Computed properties of CuSbTe2 (Cmmm)

This crystal was derived from AuSbTe2 (Cmmm) by replacing Au by Cu.

How was it computed?
VASP relaxed the cell in PBEsol, with PBE PAW potentials (Cu, Sb, Te), a 500 eV cutoff, Gaussian smearing of 0.1 eV. A copy was also relaxed with the hybrid HSE06 (VASP) and the machine-learned potential PET-MAD-S 1.6.

Computing times, on virtual CPUs of a shared Intel Xeon server
Method | k-points | One run
PBEsol (VASP) | 8×8×9 | 88 s on 1 CPU
r2SCAN (VASP) | 8×8×9 | 3.9 min on 2 CPUs
HSE06 (VASP) | 6×6×8 | 5.9 min on 16 CPUs
PET-MAD-S 1.6 | n/a | under 1 s on 1 CPU
One run is the wall time to compute the 4-atom cell from scratch, at fixed geometry with those k-points, plus any analysis of its bands, orbitals and charges, which differs between methods. HSE06 (VASP) takes its exact exchange from every second k-point along each axis.

PBEsol: This metal's shear constants change too much with the k-mesh or smearing to give. HSE06 tends to make a metal's bands too wide and its moments too large, so a GGA is often nearer to measurement. The density of states is a broadened average over interpolated bands, and can be 20% or more from the value at the Fermi level itself.

Where are the atoms?
{"space_group": "Cmmm (No. 65)", "abc_angstrom": [5.826, 8.337, 4.019], "angles": [90, 90, 90], "sites": [["Sb", "2b", 0, 0.5, 0], ["Te", "4j", 0, 0.2181, 0.5], ["Cu", "2a", 0, 0, 0]]}

What does the calculation predict?
Property | Method and value
Formation energy (eV/atom) | PBEsol gives 0.064, HSE06 gives 0.037, PET-MAD-S 1.6 gives 0.089
Volume per atom (Å³) | PBEsol gives 24.40, HSE06 gives 25.48, PET-MAD-S 1.6 gives 25.62
Bulk modulus (GPa) | PBEsol gives 68, PET-MAD-S 1.6 gives 59
Density of states at E_F (states/eV per atom) | PBEsol gives 0.49, HSE06 gives 0.27

It has no band gap in PBEsol, and the states at the Fermi level are mainly Te p and Sb p. It has none in HSE06 either.

What is known of its stability?
At 0 K, PBEsol finds no imaginary vibration at the zone centre, though r2SCAN in the program VASP finds it unstable, with imaginary vibration at the zone centre (down to 57i cm⁻¹). In PBEsol it is unstable against its elements.